Ba2SiF8 (C2/m)

This crystal was derived from Sr2SiF8 (C2/m) by replacing Sr by Ba.

How was it computed?
Structure relaxed by r2SCAN in our DFT code. Also run on that structure: the hybrid HSE06 (VASP). Relaxed separately: PBEsol (our DFT code) and the machine-learned potential SevenNet-0.

Computing times, on virtual CPUs of a shared AMD EPYC server
Method | k-points | One run
r2SCAN (our DFT code) | 4×4×6 | 50 s on 1 CPU
PBEsol (our DFT code) | 4×4×6 | 28 s on 1 CPU
r2SCAN+D3(BJ) (our DFT code) | 4×4×6 | 23 s on 1 CPU
SCAN+rVV10 (VASP) | 4×4×6 | not given
DD-PBE0 (our DFT code) | 3×3×3 | 46 s on 1 CPU
HSE06 (VASP) | 3×3×4 | not given
HSE06+BSE (VASP) | 3×3×4 | not given
SevenNet-0 | n/a | under 1 s on 1 CPU
One run is the wall time to compute the 11-atom cell from scratch, at fixed geometry with those k-points, plus any analysis of its bands, orbitals and charges, which differs between methods. One run of DD-PBE0 (our DFT code) leaves out the run for its permittivity. Semilocal runs correct the energies, forces and stresses of HSE06 (VASP) for a coarse k-mesh, and a single run's time leaves them out. The time of a method with +BSE in its name includes its semilocal bands and screening, but not the run whose gap it borrows.

A machine-learned potential finds that this structure, once disturbed, distorts and gains at least 31 meV per atom. The HSE06 k-mesh is coarse, which can put its gap about 0.05 eV off.

Where are the atoms?
The crystal is monoclinic, C2/m (No. 12), with a = 10.233 Å, b = 7.689 Å, c = 4.900 Å, β = 109.3°. Its sites are F 4i (0.0997, 0, 0.792), 4i (0.4071, 0, 0.199), 8j (0.1040, 0.157, 0.215); Si 2a (0, 0, 0); Ba 4i (0.3295, 0, 0.649). Ba has 8 F at 2.55 to 2.84 Å; Si has 6 F at 1.66 to 1.72 Å.

What is known of its stability?
At 0 K, r2SCAN finds no imaginary vibration at the zone centre, though PBEsol finds almost no stiffness against one strain.

What does the calculation predict?
Property | r2SCAN | HSE06 | PBEsol | SevenNet-0
Band gap (eV) | 7.19 | 8.46 | 6.50 | n/a
Formation energy (eV/atom) | −3.868 | n/a | −3.619 | −3.553
Volume per atom (Å³) | 16.54 | n/a | 16.34 | 17.43
Mean static permittivity | 6.5 | n/a | 7.1 | n/a
Harmonic-mean electron mass (m_e) | 0.601 | 0.585 | 0.576 | n/a
Long-wavelength refractive index | 1.44 | n/a | 1.48 | n/a
Highest TO phonon at Γ (cm⁻¹) | 790 | n/a | 776 | 762

In r2SCAN the gap is direct; the valence edge is mainly F p; the conduction edge is mainly Ba s. The hybrid DD-PBE0 in our DFT code disagrees on the band gap, giving 11.81 eV. Excitons were added by the Bethe-Salpeter equation (HSE06+BSE, in VASP), on PBEsol bands moved rigidly to the gap of HSE06. The equation's k-mesh and limited bands can put its refractive index 5% off, or 10% near the absorption edge. HSE06's gap is often 1 to 3 eV too narrow in a wide-gap crystal, and about 1 eV in a thin film, which puts the excitons too low by as much, and an index up to 15% too high. In HSE06+BSE, the mean refractive index at 589 nm is 1.52.